Relaxed structures: KCuH2

One point defect at a time was put into KCuH2: H vacancy; K vacancy; Cu vacancy. The perfect cell has 32 atoms. Its lattice was held, and the atoms relaxed.

KCuH2 (I-42d), relaxed in r2SCAN (VASP):
{"group": "I-42d", "cell": {"a": 5.339, "c": 7.486}, "sites": [["Cu", "4b", 0, 0, 0.5], ["H", "8d", 0.0592, 0.25, 0.625], ["K", "4a", 0, 0, 0]]}

A neutral H vacancy in KCuH2 (I-42d), 32-atom cell, spin-polarized, relaxed in r2SCAN (VASP):
{"group": "C2", "cell": {"a": 10.678, "b": 10.678, "c": 9.195, "beta": 125.5}, "sites": [["Cu", "4c", 0.0573, 0.5609, 0.3833], ["Cu", "4c", 0.0628, 0.3155, 0.8738], ["Cu", "4c", 0.0641, 0.8084, 0.873], ["Cu", "4c", 0.0645, 0.0617, 0.3724], ["H", "2a", 0, 0.3417, 0], ["H", "2a", 0, 0.799, 0], ["H", "2b", 0, 0.0697, 0.5], ["H", "4c", 0.0175, 0.701, 0.2881], ["H", "4c", 0.0292, 0.9487, 0.7784], ["H", "4c", 0.0323, 0.1966, 0.2652], ["H", "4c", 0.0373, 0.4416, 0.7528], ["H", "4c", 0.2472, 0.5347, 0.5083], ["H", "4c", 0.2484, 0.2804, 0.0006], ["K", "4c", 0.1847, 0.0614, 0.1221], ["K", "4c", 0.1874, 0.8129, 0.6279], ["K", "4c", 0.1877, 0.5629, 0.1303], ["K", "4c", 0.1881, 0.3104, 0.6239]]}

A neutral H vacancy in KCuH2 (I-42d), 32-atom cell, spin-polarized, relaxed in PBEsol (VASP):
{"group": "C2", "cell": {"a": 10.621, "b": 10.621, "c": 9.136, "beta": 125.54}, "sites": [["Cu", "4c", 0.0566, 0.5605, 0.3843], ["Cu", "4c", 0.0625, 0.3164, 0.8736], ["Cu", "4c", 0.0646, 0.8084, 0.8726], ["Cu", "4c", 0.0647, 0.0617, 0.3721], ["H", "2a", 0, 0.3474, 0], ["H", "2a", 0, 0.7985, 0], ["H", "2b", 0, 0.0727, 0.5], ["H", "4c", 0.0178, 0.702, 0.2916], ["H", "4c", 0.0332, 0.9495, 0.7799], ["H", "4c", 0.0347, 0.1964, 0.2638], ["H", "4c", 0.0401, 0.4395, 0.7478], ["H", "4c", 0.2468, 0.5331, 0.5107], ["H", "4c", 0.2479, 0.2777, 0.0012], ["K", "4c", 0.1847, 0.0611, 0.1225], ["K", "4c", 0.1873, 0.813, 0.6283], ["K", "4c", 0.1881, 0.3101, 0.6227], ["K", "4c", 0.1882, 0.5638, 0.1302]]}

A neutral K vacancy in KCuH2 (I-42d), 32-atom cell, relaxed in r2SCAN (VASP):
{"group": "I-4", "cell": {"a": 7.551, "c": 14.972}, "sites": [["Cu", "4e", 0, 0, 0.2612], ["Cu", "4f", 0, 0.5, 0.0024], ["Cu", "8g", 0.2475, 0.251, 0.6264], ["H", "8g", 0.077, 0.1628, 0.6783], ["H", "8g", 0.0932, 0.6446, 0.4282], ["H", "8g", 0.1045, 0.6497, 0.9414], ["H", "8g", 0.1101, 0.1421, 0.1931], ["K", "2b", 0, 0, 0.5], ["K", "2c", 0, 0.5, 0.25], ["K", "2d", 0, 0.5, 0.75], ["K", "8g", 0.2085, 0.7908, 0.1076]]}

A neutral K vacancy in KCuH2 (I-42d), 32-atom cell, relaxed in PBEsol (VASP):
{"group": "I-4", "cell": {"a": 7.51, "c": 14.868}, "sites": [["Cu", "4e", 0, 0, 0.2625], ["Cu", "4f", 0, 0.5, 0.0021], ["Cu", "8g", 0.2457, 0.2492, 0.627], ["H", "8g", 0.068, 0.1675, 0.6763], ["H", "8g", 0.0889, 0.6458, 0.4265], ["H", "8g", 0.1032, 0.6538, 0.9423], ["H", "8g", 0.1096, 0.142, 0.193], ["K", "2b", 0, 0, 0.5], ["K", "2c", 0, 0.5, 0.25], ["K", "2d", 0, 0.5, 0.75], ["K", "8g", 0.2057, 0.7929, 0.1068]]}

A neutral Cu vacancy in KCuH2 (I-42d), 32-atom cell, relaxed in r2SCAN (VASP):
{"group": "I-4", "cell": {"a": 7.551, "c": 14.972}, "sites": [["Cu", "2a", 0, 0, 0], ["Cu", "2c", 0, 0.5, 0.25], ["Cu", "2d", 0, 0.5, 0.75], ["Cu", "8g", 0.2376, 0.2408, 0.8734], ["H", "8g", 0.0644, 0.1637, 0.9319], ["H", "8g", 0.072, 0.6628, 0.1821], ["H", "8g", 0.1334, 0.8651, 0.5722], ["H", "8g", 0.1361, 0.3487, 0.7892], ["K", "4e", 0, 0, 0.242], ["K", "4f", 0, 0.5, 0.0062], ["K", "8g", 0.2162, 0.2194, 0.6143]]}

A neutral Cu vacancy in KCuH2 (I-42d), 32-atom cell, relaxed in PBEsol (VASP):
{"group": "I-4", "cell": {"a": 7.51, "c": 14.868}, "sites": [["Cu", "2a", 0, 0, 0], ["Cu", "2c", 0, 0.5, 0.25], ["Cu", "2d", 0, 0.5, 0.75], ["Cu", "8g", 0.2389, 0.2412, 0.8739], ["H", "8g", 0.0628, 0.1645, 0.9312], ["H", "8g", 0.0714, 0.6634, 0.1819], ["H", "8g", 0.1316, 0.8665, 0.5706], ["H", "8g", 0.1392, 0.349, 0.7884], ["K", "4e", 0, 0, 0.2407], ["K", "4f", 0, 0.5, 0.0058], ["K", "8g", 0.2159, 0.2187, 0.6145]]}
